Relaxed structures: Mg2ScNi9

In Mg2ScNi9, one Mg atom in 6 was replaced by Li, Ca or Cd. All runs used one cell of 36 atoms, in which the atoms and the lattice relaxed.

Li substituting for Mg in Mg2ScNi9 (R-3m), 1 in 6, spin-polarized, relaxed in r2SCAN:
36
Lattice="0.0001 8.1902 0.0003 -7.0929 -4.0952 0.0003 -2.3647 1.3652 7.7864" pbc="T T T"
Ni -7.092 -1.366 0.012
Sc -4.729 0 0.002
Sc 0 0.001 0.002
Ni -4.729 2.729 0.01
Sc -2.363 4.095 0.023
Ni -2.364 6.825 0.01
Ni -5.9 -2.054 1.955
Ni -7.093 0.007 1.951
Ni -2.365 0.012 1.955
Ni -5.922 2.042 1.955
Ni -3.541 2.044 1.952
Ni -1.189 2.044 1.951
Ni -4.728 4.102 1.951
Ni -3.552 6.139 1.951
Ni -1.177 6.14 1.952
Mg -4.729 0 3.341
Mg -7.093 4.095 3.341
Li -2.365 4.095 3.321
Ni -7.083 -1.371 3.894
Ni -4.739 2.725 3.894
Ni -2.365 6.836 3.894
Mg -7.139 1.339 4.429
Mg -2.364 1.418 4.428
Mg -4.683 5.434 4.431
Ni -8.282 -0.678 5.845
Ni -5.902 -0.679 5.834
Ni -4.731 1.356 5.834
Ni -8.268 3.419 5.834
Ni -5.92 3.415 5.834
Ni -3.538 3.417 5.846
Ni -7.091 5.451 5.834
Ni -2.364 5.451 5.846
Ni -3.553 7.514 5.834
Ni -4.733 2.731 7.78
Ni -7.088 6.822 7.78
Ni -2.367 6.828 7.78

Li substituting for Mg in Mg2ScNi9 (R-3m), 1 in 6, spin-polarized, relaxed in PBEsol:
36
Lattice="-0.0001 8.1483 0.0002 -7.0567 -4.074 0.0002 -2.3525 1.3582 7.7616" pbc="T T T"
Sc -7.057 -4.073 0.003
Ni -7.056 -1.358 0.009
Sc -4.706 0 0.003
Ni -4.705 2.717 0.006
Sc -2.351 4.074 0.029
Ni -2.353 6.791 0.006
Ni -5.87 -2.043 1.954
Ni -7.058 0.007 1.952
Ni -2.353 0.011 1.955
Ni -5.89 2.033 1.955
Ni -3.523 2.035 1.952
Ni -1.183 2.035 1.952
Ni -4.702 4.08 1.953
Ni -3.532 6.106 1.953
Ni -1.171 6.107 1.952
Mg -4.705 0 3.327
Mg -7.057 4.075 3.327
Li -2.352 4.074 3.31
Ni -7.049 -1.362 3.881
Ni -4.712 2.712 3.882
Ni -2.353 6.799 3.882
Mg -7.105 1.331 4.415
Mg -2.353 1.414 4.415
Mg -4.657 5.405 4.419
Ni -8.24 -0.675 5.82
Ni -5.872 -0.677 5.808
Ni -4.708 1.35 5.808
Ni -8.228 3.403 5.808
Ni -5.891 3.397 5.808
Ni -3.522 3.399 5.82
Ni -7.054 5.424 5.808
Ni -2.352 5.424 5.82
Ni -3.535 7.477 5.808
Ni -4.708 2.717 7.759
Ni -7.051 6.787 7.759
Ni -2.355 6.793 7.759

Ca substituting for Mg in Mg2ScNi9 (R-3m), 1 in 6, spin-polarized, relaxed in r2SCAN:
36
Lattice="0 8.2441 0.0003 -7.1396 -4.122 0.0003 -2.3803 1.3743 7.8332" pbc="T T T"
Ni -7.134 -1.377 0.01
Ni -2.38 -1.369 0.012
Ni -2.4 1.368 0
Ni -4.764 2.746 0.012
Ni -0.005 5.517 0
Ni -7.084 0.006 1.931
Ni -3.597 2.01 1.941
Ni -1.167 2.01 1.931
Ni -4.817 4.125 1.94
Ni -3.6 6.231 1.94
Ni -1.16 6.232 1.941
Ni -5.935 -2.069 1.959
Ni -2.382 0.016 1.97
Ni -5.964 2.055 1.971
Ca -2.377 4.12 3.312
Mg -4.762 0.002 3.366
Mg -7.143 4.122 3.366
Ni -7.101 -1.396 3.919
Ni -4.799 2.725 3.927
Ni -2.379 6.915 3.927
Mg -2.381 1.334 4.513
Mg -7.106 1.395 4.513
Mg -4.794 5.516 4.487
Ni -8.328 -0.688 5.904
Ni -5.945 -0.677 5.877
Ni -4.752 1.366 5.885
Ni -8.319 3.432 5.885
Ni -5.953 3.449 5.88
Ni -3.569 3.436 5.902
Ni -7.146 5.487 5.877
Ni -2.381 5.495 5.902
Ni -3.584 7.553 5.88
Sc -4.754 5.493 7.718
Sc -7.145 1.371 7.829
Sc -2.38 1.38 7.828
Ni -7.115 6.856 7.833

Ca substituting for Mg in Mg2ScNi9 (R-3m), 1 in 6, spin-polarized, relaxed in PBEsol:
36
Lattice="-0.0002 8.2039 0.0002 -7.1049 -4.1018 0.0002 -2.3686 1.3675 7.8054" pbc="T T T"
Ni -7.1 -1.37 0.006
Ni -2.37 -1.364 0.007
Sc -4.743 -0.003 0.002
Sc 0 0.007 0.002
Ni -2.389 1.358 0
Ni -4.74 2.735 0.008
Ni -4.712 5.455 0
Ni -0.002 5.492 0
Ni -7.057 0.005 1.93
Ni -3.576 2.007 1.941
Ni -1.165 2.007 1.93
Ni -4.785 4.104 1.941
Ni -3.579 6.194 1.941
Ni -1.158 6.195 1.941
Ni -5.908 -2.058 1.955
Ni -2.37 0.014 1.966
Ni -5.933 2.045 1.967
Mg -4.738 0.002 3.349
Mg -7.108 4.102 3.349
Ca -2.365 4.1 3.307
Ni -7.071 -1.387 3.903
Ni -4.771 2.715 3.911
Ni -2.368 6.876 3.911
Mg -2.369 1.334 4.495
Mg -7.076 1.385 4.495
Mg -4.766 5.486 4.472
Ni -8.288 -0.684 5.875
Ni -5.916 -0.675 5.85
Ni -4.73 1.36 5.857
Ni -8.279 3.416 5.857
Ni -5.924 3.432 5.854
Ni -3.552 3.42 5.874
Ni -7.111 5.461 5.851
Ni -2.37 5.468 5.874
Ni -3.566 7.516 5.854
Sc -4.729 5.465 7.709

Cd substituting for Mg in Mg2ScNi9 (R-3m), 1 in 6, spin-polarized, relaxed in r2SCAN:
36
Lattice="0.0001 8.2139 -0.0001 -7.1134 -4.107 -0.0001 -2.3709 1.3689 7.8003" pbc="T T T"
Ni -7.113 -1.369 0.007
Sc -4.743 0 0.015
Ni -4.742 2.737 0.005
Sc -7.113 4.107 0.015
Sc -2.371 4.107 0.022
Ni -2.37 6.845 0.005
Ni -5.919 -2.059 1.948
Ni -7.103 0.009 1.946
Ni -2.371 0.011 1.946
Ni -5.937 2.048 1.946
Ni -3.555 2.04 1.945
Ni -1.188 2.04 1.946
Ni -4.753 4.116 1.945
Ni -3.569 6.165 1.945
Ni -1.173 6.166 1.945
Mg -4.742 0 3.34
Mg -7.113 4.107 3.34
Cd -2.371 4.107 3.36
Ni -7.099 -1.377 3.899
Ni -4.756 2.73 3.898
Ni -2.371 6.861 3.898
Mg -7.116 1.367 4.458
Mg -2.371 1.372 4.458
Mg -4.739 5.474 4.46
Ni -5.916 -0.682 5.848
Ni -4.746 1.358 5.847
Ni -8.291 3.431 5.847
Ni -5.939 3.424 5.848
Ni -7.109 5.465 5.848
Ni -3.564 7.538 5.848
Ni -8.302 -0.683 5.854
Ni -3.553 3.424 5.856
Ni -2.37 5.472 5.856
Ni -7.113 -1.369 7.786
Ni -4.742 2.739 7.786
Ni -2.372 6.844 7.786

Cd substituting for Mg in Mg2ScNi9 (R-3m), 1 in 6, spin-polarized, relaxed in PBEsol:
36
Lattice="-0.0001 8.1747 0.0001 -7.0796 -4.0873 0.0001 -2.36 1.3626 7.7755" pbc="T T T"
Ni -7.08 -1.362 0.005
Ni -2.36 -1.362 0.003
Sc -4.719 0 0.012
Ni -4.72 2.725 0.003
Sc -7.08 4.087 0.012
Sc -2.36 4.088 0.027
Ni -5.891 -2.049 1.946
Ni -7.072 0.008 1.947
Ni -2.36 0.01 1.944
Ni -5.908 2.039 1.944
Ni -3.537 2.033 1.946
Ni -1.183 2.033 1.947
Ni -4.726 4.095 1.946
Ni -3.55 6.133 1.946
Ni -1.169 6.134 1.946
Mg -4.72 0 3.326
Mg -7.079 4.088 3.327
Cd -2.36 4.087 3.349
Ni -7.067 -1.369 3.887
Ni -4.732 2.719 3.886
Ni -2.36 6.826 3.886
Mg -7.084 1.36 4.446
Mg -2.36 1.367 4.446
Mg -4.716 5.448 4.449
Ni -8.263 -0.679 5.829
Ni -5.889 -0.68 5.825
Ni -4.725 1.352 5.823
Ni -8.253 3.416 5.823
Ni -5.912 3.407 5.825
Ni -3.536 3.408 5.829
Ni -7.075 5.44 5.825
Ni -2.36 5.446 5.829
Ni -3.546 7.504 5.825
Ni -7.081 -1.361 7.764
Ni -4.717 2.727 7.764
Ni -2.36 6.809 7.764
